Relaxed structures: Sn3Ge5

In Sn3Ge5, every Sn atom was replaced by Si or Pb. Each began in the structure of Sn3Ge5, and the atoms and the lattice relaxed within its symmetry.

Sn3Ge5 (P3m1), relaxed in PBE (GPAW):
{"group": "P3m1", "cell": {"a": 4.299, "c": 14.218}, "sites": [["Ge", "1a", 0, 0, 0.1113], ["Ge", "1a", 0, 0, 0.3934], ["Ge", "1b", "1/3", "2/3", 0.163], ["Ge", "1b", "1/3", "2/3", 0.3414], ["Ge", "1c", "2/3", "1/3", 0.6486], ["Sn", "1a", 0, 0, 0.5823], ["Sn", "1a", 0, 0, 0.9234], ["Sn", "1c", "2/3", "1/3", 0.8365]]}

Pb3Ge5 (P3m1), held on the lattice of Sn3Ge5, relaxed in PBE (GPAW):
{"group": "P3m1", "cell": {"a": 4.289, "c": 14.287}, "sites": [["Ge", "1a", 0, 0, 0.1249], ["Ge", "1a", 0, 0, 0.3844], ["Ge", "1b", "1/3", "2/3", 0.1673], ["Ge", "1b", "1/3", "2/3", 0.3416], ["Ge", "1c", "2/3", "1/3", 0.6424], ["Pb", "1a", 0, 0, 0.5734], ["Pb", "1a", 0, 0, 0.9365], ["Pb", "1c", "2/3", "1/3", 0.8295]]}
